Relaxed structures: Ga5Al2As4Sb3

In Ga5Al2As4Sb3, one As atom in 12 (site 4 of 4) was replaced by S or Te. All runs used one cell of 42 atoms, in which the atoms and the lattice relaxed.

Ga5Al2As4Sb3 (Cm), relaxed in r2SCAN:
{"group": "Cm", "cell": {"a": 7.207, "b": 4.155, "c": 23.921, "beta": 95.74}, "sites": [["Al", "2a", 0.2825, 0, 0.8472], ["Al", "2a", 0.3589, 0.5, 0.5766], ["As", "2a", 0.1053, 0.5, 0.8159], ["As", "2a", 0.2517, 0.5, 0.2557], ["As", "2a", 0.3932, 0.5, 0.6799], ["As", "2a", 0.4637, 0, 0.3913], ["Ga", "2a", 0.0008, 0, 0.0011], ["Ga", "2a", 0.0707, 0.5, 0.7119], ["Ga", "2a", 0.1412, 0, 0.4234], ["Ga", "2a", 0.2179, 0.5, 0.153], ["Ga", "2a", 0.4293, 0, 0.288], ["Sb", "2a", 0.0368, 0, 0.1116], ["Sb", "2a", 0.1781, 0, 0.5347], ["Sb", "2a", 0.3199, 0, 0.9597]]}

Ga5Al2As4Sb3 (Cm), relaxed in PBEsol:
{"group": "Cm", "cell": {"a": 7.186, "b": 4.146, "c": 23.874, "beta": 95.75}, "sites": [["Al", "2a", 0.2825, 0, 0.8472], ["Al", "2a", 0.3589, 0.5, 0.5766], ["As", "2a", 0.1053, 0.5, 0.8158], ["As", "2a", 0.2519, 0.5, 0.256], ["As", "2a", 0.3933, 0.5, 0.68], ["As", "2a", 0.4637, 0, 0.3913], ["Ga", "2a", 0.0005, 0, 0.0012], ["Ga", "2a", 0.0706, 0.5, 0.7117], ["Ga", "2a", 0.1411, 0, 0.4232], ["Ga", "2a", 0.2179, 0.5, 0.1533], ["Ga", "2a", 0.4293, 0, 0.288], ["Sb", "2a", 0.0372, 0, 0.1116], ["Sb", "2a", 0.1781, 0, 0.5344], ["Sb", "2a", 0.3198, 0, 0.9596]]}

Ga5Al2As4Sb3 (Cm), relaxed in r2SCAN+D3(BJ)-ATM:
{"group": "Cm", "cell": {"a": 7.173, "b": 4.14, "c": 23.824, "beta": 95.75}, "sites": [["Al", "2a", 0.2825, 0, 0.8473], ["Al", "2a", 0.3589, 0.5, 0.5766], ["As", "2a", 0.1053, 0.5, 0.816], ["As", "2a", 0.2518, 0.5, 0.2557], ["As", "2a", 0.3933, 0.5, 0.68], ["As", "2a", 0.4637, 0, 0.3912], ["Ga", "2a", 0.0004, 0, 0.0011], ["Ga", "2a", 0.0707, 0.5, 0.712], ["Ga", "2a", 0.1411, 0, 0.4233], ["Ga", "2a", 0.2177, 0.5, 0.1529], ["Ga", "2a", 0.4293, 0, 0.2879], ["Sb", "2a", 0.0372, 0, 0.1116], ["Sb", "2a", 0.1782, 0, 0.5346], ["Sb", "2a", 0.3198, 0, 0.9597]]}

Ga5Al2As4Sb3 (Cm), relaxed in HSE06:
{"group": "Cm", "cell": {"a": 7.207, "b": 4.162, "c": 23.934, "beta": 95.76}, "sites": [["Al", "2a", 0.2828, 0, 0.848], ["Al", "2a", 0.3589, 0.5, 0.5766], ["As", "2a", 0.1056, 0.5, 0.8164], ["As", "2a", 0.2517, 0.5, 0.2552], ["As", "2a", 0.3933, 0.5, 0.68], ["As", "2a", 0.4636, 0, 0.3912], ["Ga", "2a", 0.0001, 0, 0.0008], ["Ga", "2a", 0.0708, 0.5, 0.7125], ["Ga", "2a", 0.1411, 0, 0.4236], ["Ga", "2a", 0.2174, 0.5, 0.152], ["Ga", "2a", 0.4291, 0, 0.2875], ["Sb", "2a", 0.0373, 0, 0.1115], ["Sb", "2a", 0.1784, 0, 0.5349], ["Sb", "2a", 0.3198, 0, 0.9599]]}

S substituting for As (site 4 of 4) in Ga5Al2As4Sb3 (Cm), 1 in 12, relaxed in r2SCAN:
42
Lattice="-0.0018 7.2252 -0.0011 -6.2581 -3.611 -0.0011 -2.0804 1.2011 23.6506" pbc="T T T"
Sb -6.243 1.216 0.955
Sb -2.105 1.215 0.96
Sb -4.174 4.798 0.955
Al -6.25 1.208 3.602
Al -2.09 1.207 3.609
Al -4.172 4.809 3.602
As -6.254 -1.203 4.349
S -4.171 2.408 4.347
As -2.085 6.018 4.349
Ga -6.259 -1.202 6.815
Ga -2.088 6.022 6.815
Ga -4.17 2.408 6.896
As -4.171 -0.007 7.539
As -6.264 3.616 7.538
As -2.079 3.616 7.539
Al -4.17 0.007 10.016
Al -6.25 3.609 10.014
Al -2.091 3.608 10.016
Sb -6.26 1.201 10.993
Sb -2.079 1.2 10.993
Sb -4.171 4.821 10.993
Ga -6.257 1.202 13.662
Ga -2.081 1.202 13.663
Ga -4.169 4.817 13.662
As -6.254 -1.206 14.386
As -4.17 2.407 14.381
As -2.083 6.019 14.386
Ga -4.17 2.408 16.848
Ga -6.255 -1.206 16.851
Ga -2.083 6.02 16.851
As -4.168 -0.002 17.591
As -6.256 3.612 17.595
As -2.083 3.611 17.591
Ga -4.169 -0.001 20.032
Ga -6.256 3.612 20.042
Ga -2.084 3.61 20.032
Sb -6.255 1.199 21
Sb -2.086 1.204 21.002
Sb -4.166 4.818 21
Ga -6.253 1.19 23.628
Ga -2.093 1.209 23.63
Ga -4.158 4.82 23.628

S substituting for As (site 4 of 4) in Ga5Al2As4Sb3 (Cm), 1 in 12, relaxed in PBEsol:
42
Lattice="-0.0007 7.2069 -0.0013 -6.2418 -3.6028 -0.0013 -2.0734 1.1971 23.5954" pbc="T T T"
Sb -6.225 1.212 0.953
Sb -2.101 1.213 0.958
Sb -4.162 4.784 0.953
Al -6.224 1.206 3.595
Al -2.09 1.207 3.602
Al -4.157 4.787 3.595
As -6.236 -1.202 4.338
S -4.157 2.4 4.341
As -2.077 6.002 4.338
Ga -6.243 -1.2 6.8
Ga -2.082 6.007 6.8
Ga -4.158 2.401 6.866
As -4.161 -0.007 7.518
As -6.245 3.606 7.515
As -2.074 3.607 7.518
Al -4.158 0.009 9.99
Al -6.229 3.597 9.987
Al -2.087 3.597 9.99
Sb -6.245 1.196 10.973
Sb -2.071 1.196 10.973
Sb -4.158 4.81 10.973
Ga -6.239 1.197 13.632
Ga -2.074 1.197 13.633
Ga -4.156 4.804 13.632
As -4.157 2.4 14.345
As -6.237 -1.205 14.351
As -2.075 6.004 14.351
Ga -6.237 -1.204 16.814
Ga -4.158 2.4 16.81
Ga -2.076 6.004 16.814
As -4.157 -0.002 17.546
As -2.076 3.601 17.546
As -6.238 3.601 17.553
Ga -4.157 -0.001 19.985
Ga -6.238 3.601 19.996
Ga -2.077 3.6 19.985
Sb -6.238 1.194 20.952
Sb -2.08 1.201 20.956
Sb -4.153 4.805 20.952
Ga -6.235 1.184 23.572
Ga -2.088 1.205 23.576
Ga -4.143 4.808 23.572

S substituting for As (site 4 of 4) in Ga5Al2As4Sb3 (Cm), 1 in 12, relaxed in r2SCAN+D3(BJ)-ATM:
42
Lattice="-0.0023 7.1963 -0.0009 -6.2333 -3.5962 -0.0009 -2.0729 1.1968 23.5487" pbc="T T T"
Sb -6.217 1.211 0.955
Sb -2.097 1.211 0.96
Sb -4.158 4.779 0.955
Al -6.224 1.205 3.593
Al -2.084 1.203 3.599
Al -4.156 4.788 3.593
As -6.229 -1.198 4.329
S -4.155 2.399 4.332
As -2.077 5.994 4.329
Ga -6.235 -1.197 6.786
Ga -2.08 5.998 6.786
Ga -4.155 2.399 6.865
As -4.155 -0.006 7.502
As -6.24 3.603 7.501
As -2.072 3.601 7.502
Al -4.154 0.008 9.969
Al -6.226 3.594 9.968
Al -2.084 3.593 9.969
Sb -6.237 1.197 10.946
Sb -2.071 1.196 10.947
Sb -4.155 4.803 10.946
Ga -6.233 1.198 13.603
Ga -2.074 1.197 13.604
Ga -4.154 4.799 13.603
As -6.23 -1.201 14.322
As -4.154 2.398 14.317
As -2.075 5.996 14.322
Ga -6.23 -1.201 16.779
Ga -4.154 2.399 16.776
Ga -2.075 5.996 16.779
As -4.152 -0.001 17.512
As -6.231 3.598 17.518
As -2.075 3.596 17.512
Ga -4.153 0 19.945
Ga -2.076 3.596 19.945
Ga -6.232 3.598 19.956
Sb -6.231 1.194 20.911
Sb -2.078 1.2 20.913
Sb -4.15 4.799 20.911
Ga -6.229 1.186 23.528
Ga -2.086 1.205 23.53
Ga -4.142 4.802 23.528

S substituting for As (site 4 of 4) in Ga5Al2As4Sb3 (Cm), 1 in 12, relaxed in HSE06:
42
Lattice="-0.0006 7.2263 0 -6.2584 -3.6126 0 -2.0864 1.2046 23.7072" pbc="T T T"
Sb -6.242 1.215 0.972
Sb -2.103 1.214 0.972
Sb -4.173 4.798 0.972
Al -6.246 1.213 3.621
Al -2.1 1.212 3.62
Al -4.173 4.803 3.621
S -4.173 2.409 4.345
As -6.259 -1.204 4.359
As -2.087 6.022 4.359
Ga -6.259 -1.204 6.829
Ga -2.087 6.022 6.829
Ga -4.173 2.41 6.898
As -4.173 -0.005 7.552
As -6.264 3.617 7.553
As -2.082 3.616 7.552
Al -4.173 0.009 10.028
Al -6.252 3.61 10.029
Al -2.094 3.609 10.028
Sb -6.264 1.202 11.006
Sb -2.082 1.202 11.006
Sb -4.173 4.824 11.006
Ga -6.261 1.204 13.675
Ga -2.085 1.204 13.675
Ga -4.173 4.82 13.675
As -6.259 -1.205 14.42
As -4.173 2.409 14.415
As -2.086 6.022 14.42
Ga -6.259 -1.205 16.894
Ga -4.174 2.41 16.891
Ga -2.085 6.023 16.894
As -4.172 0.001 17.64
As -2.087 3.613 17.64
As -6.259 3.613 17.651
Ga -4.172 0.001 20.091
Ga -6.258 3.613 20.107
Ga -2.087 3.613 20.091
Sb -6.259 1.198 21.065
Sb -2.091 1.207 21.065
Sb -4.167 4.821 21.065
Ga -6.259 1.193 23.7
Ga -2.097 1.211 23.7
Ga -4.162 4.824 23.7

Te substituting for As (site 4 of 4) in Ga5Al2As4Sb3 (Cm), 1 in 12, relaxed in r2SCAN:
42
Lattice="-0.0033 7.2673 -0.0018 -6.2953 -3.6308 -0.0018 -2.0894 1.2063 23.7658" pbc="T T T"
Sb -6.303 1.214 0.884
Sb -2.097 1.211 0.887
Sb -4.203 4.851 0.884
Al -6.467 1.118 3.526
Al -1.923 1.11 3.53
Al -4.202 5.041 3.526
As -6.292 -1.21 4.396
Te -4.2 2.425 4.368
As -2.098 6.054 4.396
Ga -6.29 -1.213 6.904
Ga -2.095 6.054 6.904
Ga -4.198 2.424 7.142
As -4.188 -0.042 7.636
As -2.057 3.648 7.636
As -6.337 3.659 7.64
Al -4.191 -0.016 10.115
Al -6.308 3.642 10.118
Al -2.081 3.637 10.115
Sb -6.281 1.215 11.079
Sb -2.104 1.215 11.084
Sb -4.193 4.832 11.079
Ga -6.289 1.211 13.752
Ga -2.094 1.209 13.755
Ga -4.193 4.841 13.752
As -6.289 -1.212 14.465
As -4.192 2.42 14.471
As -2.095 6.052 14.465
Ga -6.289 -1.211 16.932
Ga -4.192 2.42 16.936
Ga -2.096 6.052 16.932
As -4.19 -0.003 17.665
As -6.293 3.633 17.656
As -2.092 3.631 17.665
Ga -4.191 -0.003 20.108
Ga -6.293 3.633 20.095
Ga -2.093 3.631 20.108
Sb -6.29 1.215 21.058
Sb -2.09 1.206 21.058
Sb -4.197 4.839 21.058
Ga -6.29 1.208 23.684
Ga -2.093 1.208 23.683
Ga -4.191 4.844 23.684

Te substituting for As (site 4 of 4) in Ga5Al2As4Sb3 (Cm), 1 in 12, relaxed in PBEsol:
42
Lattice="0.0032 7.2509 -0.0025 -6.2779 -3.6282 -0.0025 -2.0775 1.1994 23.7272" pbc="T T T"
Sb -6.283 1.209 0.877
Sb -2.092 1.208 0.882
Sb -4.189 4.837 0.877
Al -6.44 1.11 3.513
Al -1.92 1.109 3.521
Al -4.182 5.022 3.513
As -6.271 -1.215 4.396
Te -4.188 2.418 4.365
As -2.084 6.038 4.396
Ga -6.259 -1.223 6.896
Ga -2.07 6.032 6.896
Ga -4.18 2.414 7.131
As -4.167 -0.044 7.62
As -6.311 3.644 7.634
As -2.046 3.631 7.62
Al -4.172 -0.021 10.096
Al -6.279 3.625 10.107
Al -2.068 3.623 10.096
Sb -6.258 1.203 11.068
Sb -2.094 1.209 11.075
Sb -4.171 4.818 11.068
Ga -6.263 1.2 13.732
Ga -2.081 1.202 13.736
Ga -4.171 4.824 13.732
As -6.267 -1.215 14.44
As -4.173 2.409 14.446
As -2.081 6.035 14.44
Ga -6.267 -1.216 16.904
Ga -4.174 2.41 16.909
Ga -2.081 6.035 16.904
As -4.176 -0.008 17.631
As -6.269 3.619 17.623
As -2.081 3.62 17.631
Ga -4.177 -0.008 20.072
Ga -6.269 3.619 20.06
Ga -2.082 3.622 20.072
Sb -6.268 1.207 21.022
Sb -2.084 1.203 21.021
Sb -4.18 4.825 21.022
Ga -6.266 1.197 23.641
Ga -2.081 1.202 23.638
Ga -4.17 4.828 23.641

Te substituting for As (site 4 of 4) in Ga5Al2As4Sb3 (Cm), 1 in 12, relaxed in r2SCAN+D3(BJ)-ATM:
42
Lattice="-0.0023 7.2394 -0.0016 -6.2706 -3.6177 -0.0016 -2.082 1.2021 23.6676" pbc="T T T"
Sb -6.279 1.208 0.882
Sb -2.088 1.206 0.885
Sb -4.186 4.833 0.882
Al -6.441 1.113 3.513
Al -1.918 1.107 3.519
Al -4.184 5.022 3.513
As -6.267 -1.206 4.38
Te -4.183 2.415 4.354
As -2.089 6.031 4.38
Ga -6.263 -1.209 6.877
Ga -2.084 6.029 6.877
Ga -4.181 2.414 7.118
As -4.17 -0.043 7.602
As -6.311 3.644 7.608
As -2.048 3.633 7.602
Al -4.174 -0.017 10.072
Al -6.282 3.627 10.076
Al -2.072 3.623 10.072
Sb -6.256 1.21 11.035
Sb -2.095 1.21 11.04
Sb -4.175 4.813 11.035
Ga -6.264 1.206 13.697
Ga -2.086 1.204 13.7
Ga -4.176 4.822 13.697
As -6.265 -1.207 14.404
As -4.175 2.41 14.411
As -2.087 6.029 14.404
Ga -6.265 -1.207 16.862
Ga -4.176 2.411 16.867
Ga -2.088 6.029 16.862
As -4.175 -0.003 17.589
As -6.268 3.619 17.58
As -2.085 3.617 17.589
Ga -4.177 -0.002 20.023
Ga -6.269 3.619 20.01
Ga -2.087 3.618 20.023
Sb -6.267 1.211 20.971
Sb -2.083 1.203 20.971
Sb -4.182 4.822 20.971
Ga -6.266 1.205 23.585
Ga -2.084 1.203 23.585
Ga -4.176 4.824 23.585

Te substituting for As (site 4 of 4) in Ga5Al2As4Sb3 (Cm), 1 in 12, relaxed in HSE06:
42
Lattice="0.0007 7.2692 0.0003 -6.295 -3.6352 0.0003 -2.0998 1.2123 23.8431" pbc="T T T"
Sb -6.298 1.209 0.91
Sb -2.094 1.209 0.91
Sb -4.196 4.85 0.91
Al -6.466 1.113 3.553
Al -1.928 1.113 3.553
Al -4.197 5.043 3.553
As -6.295 -1.212 4.41
Te -4.197 2.423 4.365
As -2.098 6.058 4.41
Ga -6.294 -1.213 6.915
Ga -2.096 6.057 6.915
Ga -4.197 2.423 7.116
As -4.196 -0.025 7.66
As -6.316 3.647 7.661
As -2.077 3.647 7.66
Al -4.197 -0.011 10.137
Al -6.304 3.64 10.138
Al -2.089 3.64 10.137
Sb -6.289 1.215 11.102
Sb -2.105 1.216 11.102
Sb -4.197 4.839 11.102
Ga -6.294 1.212 13.773
Ga -2.1 1.212 13.772
Ga -4.197 4.845 13.773
As -6.296 -1.211 14.512
As -4.197 2.423 14.516
As -2.099 6.058 14.512
Ga -6.296 -1.21 16.987
Ga -4.197 2.423 16.99
Ga -2.1 6.058 16.987
As -4.198 0 17.737
As -6.296 3.635 17.73
As -2.099 3.636 17.737
Ga -4.198 0 20.192
Ga -6.296 3.635 20.182
Ga -2.099 3.636 20.192
Sb -6.296 1.216 21.147
Sb -2.096 1.21 21.146
Sb -4.201 4.844 21.147
Ga -6.296 1.21 23.784
Ga -2.101 1.213 23.783
Ga -4.196 4.848 23.784
